Computed properties of Au3PO4 (I-42m)

Au3PO4 was derived from Ag3PO4 (I-42m) by replacing Ag by Au.

Structure relaxed by r2SCAN in the program VASP. Relaxed separately: PBEsol (VASP) and the machine-learned potential SevenNet-0.

Computing times, on virtual CPUs of a shared Intel Xeon server
Method | k-points | One run
r2SCAN (VASP) | 10×10×10 | 6.5 min on 2 CPUs
PBEsol (VASP) | 10×10×10 | 3.9 min on 1 CPU
OFR2 (VASP) | 10×10×10 | 2.2 min on 2 CPUs
r2SCAN+D4 (VASP) | 10×10×10 | 6.2 min on 2 CPUs
HSE06 (VASP) | 6×6×6 | 85 min on 16 CPUs
SevenNet-0 | n/a | under 1 s on 1 CPU
One run is the wall time to compute the 8-atom cell from scratch, at fixed geometry with those k-points, plus any analysis of its bands, orbitals and charges, which differs between methods.

A machine-learned potential finds that this structure, once disturbed, distorts and gains at least 256 meV per atom. The formation energy's elemental references include orthorhombic P. The density of states is a broadened average over interpolated bands, and can be 20% or more from the value at the Fermi level itself.

The crystal is tetragonal (I-42m). Its primitive cell in POSCAR format:
Au3PO4
1.0
-2.3966 2.3966 5.1123
2.3966 -2.3966 5.1123
2.3966 2.3966 -5.1123
O P Au
4 1 3
Direct
0.2272 0.597 0
0.403 0.403 0.6302
0.597 0.2272 0
0.7728 0.7728 0.3698
0.5 0.5 0
0 0 0
0.25 0.75 0.5
0.75 0.25 0.5

At 0 K, SevenNet-0 finds it unstable, with imaginary vibration at the zone centre (down to 114i cm⁻¹).

Property | Method and value
Formation energy (eV/atom) | r2SCAN gives −0.659, PBEsol gives −0.532, SevenNet-0 gives −0.635
Volume per atom (Å³) | r2SCAN gives 14.68, PBEsol gives 14.34, SevenNet-0 gives 15.64
Density of states at E_F (states/eV per atom) | r2SCAN gives 0.28, PBEsol gives 0.32

It has no band gap in r2SCAN, and the states at the Fermi level are mainly Au d and O p.